Relaxed structures: MgSc2MnO6

Films of MgSc2MnO6 with (11-20) faces were cut to different thicknesses. Each has the bulk's composition, and bare surfaces. Indices refer to the conventional cell of the ordered crystal (R-3). The in-plane lattice was held at the bulk's, and all atoms relaxed.

MgSc2MnO6 (R-3), spin-polarized, relaxed in PBEsol:
{"group": "R-3", "cell": {"a": 5.26, "c": 13.088}, "sites": [["Mg", "3a", 0, 0, 0], ["Mn", "3b", 0, 0, 0.5], ["O", "18f", 0.0284, 0.2987, 0.5877], ["Sc", "6c", 0, 0, 0.2861]]}

The (11-20) surface of MgSc2MnO6 (R-3), 5.3 Å film, spin-polarized, relaxed in HSE06:
20
Lattice="7.4966 -0.0283 0 -0.0989 5.342 0 0 0 17.8966" pbc="T T F"
O 0.526 4.353 6.748
O 5.652 3.145 6.917
O 3.72 0.582 7.058
Sc 5.423 5.069 7.502
Mn 7.358 2.919 7.595
Sc 1.803 0.324 7.706
Mg 3.936 2.376 7.838
O 6.951 1.114 8.113
O 1.768 2.418 8.129
O 4.216 4.084 8.891
O 6.881 3.886 9.006
O 1.931 0.239 9.767
O 4.245 1.514 9.784
Mg 7.26 0.253 10.058
Sc 1.895 2.332 10.19
Mn 3.739 5.052 10.302
Sc 5.673 2.901 10.394
O -0.021 2.075 10.838
O 5.445 4.826 10.98
O 3.074 3.646 11.148

The (11-20) surface of MgSc2MnO6 (R-3), 5.3 Å film, spin-polarized, relaxed in PBEsol:
20
Lattice="7.478 0 0 -0.0786 5.3149 0 0 0 17.8966" pbc="T T F"
O 0.504 4.342 6.745
O 5.641 3.115 6.915
O 3.704 0.558 7.068
Sc 5.455 5.045 7.501
Mn 7.348 2.923 7.608
Sc 1.782 0.319 7.716
Mg 3.92 2.37 7.821
O 6.975 1.123 8.117
O 1.776 2.427 8.125
O 4.246 4.063 8.892
O 6.853 3.91 9.005
O 1.923 0.23 9.771
O 4.203 1.535 9.779
Mg 7.257 0.287 10.075
Sc 1.918 2.339 10.18
Mn 3.751 5.049 10.289
Sc 5.644 2.927 10.396
O -0.004 2.1 10.828
O 5.458 4.857 10.982
O 3.117 3.63 11.152

The (11-20) surface of MgSc2MnO6 (R-3), 5.3 Å film, spin-polarized, relaxed in r2SCAN:
20
Lattice="7.496 -0.0091 0 -0.0852 5.3321 0 0 0 17.8966" pbc="T T F"
O 0.5 4.358 6.733
O 5.647 3.125 6.917
O 3.715 0.578 7.053
Sc 5.453 5.066 7.49
Mn 7.364 2.923 7.6
Sc 1.791 0.316 7.704
Mg 3.926 2.382 7.825
O 6.982 1.12 8.129
O 1.78 2.435 8.124
O 4.234 4.086 8.886
O 6.882 3.899 9.01
O 1.925 0.227 9.773
O 4.22 1.532 9.768
Mg 7.276 0.27 10.071
Sc 1.914 2.346 10.192
Mn 3.753 5.061 10.297
Sc 5.663 2.919 10.407
O -0.01 2.083 10.844
O 5.47 4.86 10.98
O 3.12 3.636 11.164

The (11-20) surface of MgSc2MnO6 (R-3), 7.9 Å film, spin-polarized, relaxed in HSE06:
30
Lattice="7.4966 -0.0283 0 -0.0989 5.342 0 0 0 20.5265" pbc="T T F"
O 0.469 4.338 6.814
O 3.736 0.628 6.881
O 5.69 3.18 7.022
Sc 5.41 5.175 7.463
Sc 1.792 0.375 7.56
Mg 3.905 2.483 7.659
Mn 7.378 2.899 7.714
O 7.044 1.063 8.142
O 1.811 2.431 8.056
O 4.303 4.244 8.887
O 7.05 3.577 9.328
O 4.178 1.63 9.46
O 1.973 0.149 9.552
Sc 2.071 2.27 10.136
Mg 0 0 10.263
Mn 3.748 -0.014 10.263
Sc 5.327 3.044 10.391
O 5.425 5.165 10.975
O 3.22 3.683 11.066
O 0.348 1.736 11.198
O 3.094 1.069 11.64
O 0.354 4.25 12.384
O 5.587 2.882 12.47
Mn 0.02 2.415 12.812
Mg 3.493 2.83 12.867
Sc 5.606 4.938 12.967
Sc 1.987 0.139 13.063
O 1.708 2.134 13.505
O 3.662 4.685 13.646
O 6.928 0.975 13.712

The (11-20) surface of MgSc2MnO6 (R-3), 7.9 Å film, spin-polarized, relaxed in PBEsol:
30
Lattice="7.478 0 0 -0.0786 5.3149 0 0 0 20.5265" pbc="T T F"
O 0.437 4.34 6.821
O 3.739 0.608 6.893
O 5.688 3.152 7.015
Sc 5.45 5.152 7.476
Sc 1.792 0.372 7.569
Mg 3.9 2.484 7.652
Mn 7.37 2.904 7.72
O 1.823 2.434 8.036
O 7.052 1.074 8.193
O 4.328 4.224 8.89
O 7.049 3.573 9.341
O 1.966 0.146 9.548
O 4.169 1.641 9.459
Sc 2.063 2.288 10.126
Mg 0 0 10.263
Mn 3.739 0 10.263
Sc 5.336 3.027 10.4
O 5.433 5.169 10.979
O 3.23 3.674 11.068
O 0.351 1.741 11.185
O 3.072 1.091 11.637
O 0.347 4.241 12.333
O 5.576 2.881 12.49
Mn 0.029 2.411 12.806
Mg 3.5 2.831 12.875
Sc 5.607 4.943 12.957
Sc 1.95 0.163 13.051
O 1.712 2.162 13.512
O 3.66 4.707 13.633
O 6.962 0.975 13.706

The (11-20) surface of MgSc2MnO6 (R-3), 7.9 Å film, spin-polarized, relaxed in r2SCAN:
30
Lattice="7.496 -0.0091 0 -0.0852 5.3321 0 0 0 20.5265" pbc="T T F"
O 0.424 4.354 6.811
O 3.746 0.611 6.881
O 5.691 3.141 7.018
Sc 5.454 5.159 7.46
Sc 1.794 0.361 7.559
Mg 3.903 2.479 7.65
Mn 7.382 2.895 7.716
O 1.823 2.439 8.03
O 7.06 1.068 8.2
O 4.327 4.234 8.884
O 7.069 3.585 9.334
O 1.968 0.143 9.549
O 4.177 1.641 9.452
Sc 2.062 2.295 10.132
Mg 0 0 10.263
Mn 3.748 -0.005 10.263
Sc 5.348 3.028 10.395
O 5.443 5.18 10.977
O 3.234 3.682 11.075
O 0.342 1.738 11.193
O 3.083 1.089 11.642
O 0.35 4.255 12.326
O 5.588 2.884 12.496
Mn 0.029 2.428 12.81
Mg 3.508 2.844 12.876
Sc 5.617 4.962 12.968
Sc 1.957 0.164 13.066
O 1.72 2.182 13.509
O 3.665 4.712 13.646
O 6.987 0.969 13.715

The (11-20) surface of MgSc2MnO6 (R-3), 10.5 Å film, spin-polarized, relaxed in HSE06:
40
Lattice="7.4966 -0.0283 0 -0.0989 5.342 0 0 0 23.1564" pbc="T T F"
O 0.498 4.309 6.848
O 3.75 0.616 6.869
O 5.688 3.154 7.063
Sc 5.401 5.15 7.486
Sc 1.847 0.317 7.613
Mg 3.877 2.461 7.651
Mn 7.399 2.856 7.727
O 1.799 2.377 8.072
O 7.013 1.024 8.224
O 4.22 4.238 8.873
O 7.081 3.538 9.327
O 4.108 1.614 9.482
O 1.983 0.125 9.609
Mg 7.492 0.019 10.182
Sc 2.119 2.28 10.197
Sc 5.311 3.047 10.283
Mn 3.641 5.298 10.328
O 5.437 5.175 10.894
O 3.308 3.648 11.149
O 0.551 1.664 11.365
O 3.147 0.993 11.792
O 0.292 4.351 12.007
O 5.659 2.796 12.262
Mn -0.041 2.701 12.828
Sc 5.786 4.924 12.873
Sc 1.58 0.377 12.96
Mg 3.703 2.609 12.974
O 1.716 2.532 13.547
O 7.087 1.014 13.675
O 4.015 4.432 13.829
O 6.877 3.732 14.284
O 4.183 1.605 14.933
O 1.9 0.28 15.085
Mn 3.698 5.114 15.429
Mg 7.319 0.168 15.506
Sc 1.852 2.339 15.543
Sc 5.695 2.82 15.67
O 5.408 4.816 16.093
O 7.446 2.013 16.287
O 3.102 3.69 16.308

The (11-20) surface of MgSc2MnO6 (R-3), 10.5 Å film, spin-polarized, relaxed in PBEsol:
40
Lattice="7.478 0 0 -0.0786 5.3149 0 0 0 23.1564" pbc="T T F"
O 3.748 0.609 6.873
O 0.481 4.305 6.852
O 5.688 3.141 7.062
Sc 5.426 5.139 7.493
Sc 1.844 0.322 7.621
Mg 3.871 2.469 7.645
Mn 7.395 2.869 7.735
O 1.812 2.382 8.06
O 7.019 1.036 8.25
O 4.24 4.221 8.87
O 7.104 3.523 9.357
O 4.1 1.622 9.476
O 1.977 0.125 9.605
Mg 7.473 0.052 10.181
Sc 2.112 2.293 10.192
Sc 5.323 3.034 10.285
Mn 3.653 5.284 10.328
O 5.452 5.172 10.89
O 3.311 3.638 11.155
O 0.561 1.652 11.369
O 3.139 1.006 11.788
O 0.31 4.334 12.002
O 5.647 2.801 12.267
Mn -0.032 2.688 12.829
Sc 5.776 4.939 12.872
Sc 1.588 0.364 12.965
Mg 3.704 2.605 12.976
O 1.723 2.532 13.551
O 7.077 1.035 13.68
O 3.995 4.449 13.8
O 6.859 3.751 14.286
O 4.159 1.621 14.906
O 1.887 0.275 15.096
Mn 3.704 5.103 15.421
Mg 7.307 0.188 15.512
Sc 1.856 2.335 15.535
Sc 5.673 2.833 15.664
O 5.411 4.831 16.095
O 7.43 2.049 16.283
O 3.14 3.667 16.305

The (11-20) surface of MgSc2MnO6 (R-3), 10.5 Å film, spin-polarized, relaxed in r2SCAN:
40
Lattice="7.496 -0.0091 0 -0.0852 5.3321 0 0 0 23.1564" pbc="T T F"
O 0.457 4.327 6.84
O 3.758 0.608 6.861
O 5.689 3.127 7.061
Sc 5.437 5.144 7.474
Sc 1.846 0.311 7.607
Mg 3.875 2.462 7.641
Mn 7.404 2.861 7.727
O 1.811 2.388 8.044
O 7.026 1.035 8.259
O 4.242 4.232 8.864
O 7.117 3.541 9.341
O 4.104 1.624 9.469
O 1.978 0.122 9.603
Mg 7.494 0.04 10.184
Sc 2.106 2.306 10.19
Sc 5.333 3.034 10.28
Mn 3.656 5.299 10.323
O 5.46 5.185 10.889
O 3.312 3.649 11.157
O 0.554 1.656 11.364
O 3.152 1.006 11.792
O 0.308 4.344 11.999
O 5.656 2.8 12.267
Mn -0.036 2.694 12.834
Sc 5.783 4.95 12.877
Sc 1.6 0.355 12.966
Mg 3.708 2.612 12.973
O 1.727 2.54 13.554
O 7.098 1.028 13.688
O 3.999 4.444 13.816
O 6.874 3.753 14.292
O 4.175 1.618 14.897
O 1.894 0.273 15.113
Mn 3.712 5.124 15.43
Mg 7.326 0.19 15.516
Sc 1.86 2.351 15.549
Sc 5.679 2.841 15.683
O 5.427 4.857 16.095
O 7.444 2.044 16.296
O 3.163 3.667 16.316
